Relaxed structures: HfMoN2

Films of HfMoN2 with (11-20) faces were cut to different thicknesses. Each has the bulk's composition, and bare surfaces. The in-plane lattice was held at the bulk's, and all atoms relaxed.

The (11-20) surface of HfMoN2 (P-6m2), 7.2 Å film, relaxed in PBEsol (VASP):
16
Lattice="4.3849 0 0 0 6.2439 0 0 0 18.4054" pbc="T T F"
N 2.445 1.301 6.156
Hf 0.252 1.133 6.33
N 0.252 5.457 6.866
Mo 2.445 5.636 7.167
N 0.252 1.896 8.207
N 2.445 3.846 8.163
Mo 2.445 1.687 8.349
Hf 0.252 4.02 8.352
Hf 0.252 0.898 10.054
Mo 2.445 4.809 10.056
N 2.445 0.724 10.243
N 0.252 5.018 10.198
Mo 2.445 2.514 11.239
N 0.252 2.335 11.54
Hf 0.252 4.255 12.076
N 2.445 4.422 12.249

The (11-20) surface of HfMoN2 (P-6m2), 9.0 Å film, relaxed in PBEsol (VASP):
20
Lattice="4.3849 0 0 0 6.2439 0 0 0 20.2072" pbc="T T F"
N 2.445 1.054 6.268
Hf 0.252 0.964 6.355
N 0.252 5.258 6.783
Mo 2.445 5.348 7.048
N 0.252 1.928 8.113
Mo 2.445 2.016 8.129
Hf 0.252 4.057 8.427
N 2.445 3.985 8.694
Hf 0.252 1.171 10.104
N 2.445 1.278 10.104
N 0.252 5.355 10.104
Mo 2.445 5.417 10.104
N 2.445 3.985 11.514
Hf 0.252 4.057 11.78
N 0.252 1.928 12.095
Mo 2.445 2.016 12.078
Mo 2.445 5.348 13.159
N 0.252 5.258 13.424
Hf 0.252 0.964 13.852
N 2.445 1.054 13.939

The (11-20) surface of HfMoN2 (P-6m2), 10.8 Å film, relaxed in PBEsol (VASP):
24
Lattice="4.3849 0 0 0 6.2439 0 0 0 22.009" pbc="T T F"
N 2.445 1.162 6.35
Hf 0.252 1.072 6.412
N 0.252 5.313 6.644
Mo 2.445 5.422 6.845
N 0.252 1.926 8.222
Mo 2.445 2.013 8.269
Hf 0.252 4.072 8.311
N 2.445 4.102 8.379
Hf 0.252 1.032 10.103
N 2.445 0.993 10.1
N 0.252 5.191 10.081
Mo 2.445 5.166 10.098
Mo 2.445 2.045 11.912
N 0.252 2.069 11.928
N 2.445 4.115 11.909
Hf 0.252 4.154 11.906
N 2.445 0.98 13.63
Hf 0.252 0.95 13.698
Mo 2.445 5.135 13.74
N 0.252 5.048 13.787
Mo 2.445 2.3 15.164
N 0.252 2.191 15.365
Hf 0.252 4.193 15.597
N 2.445 4.284 15.659
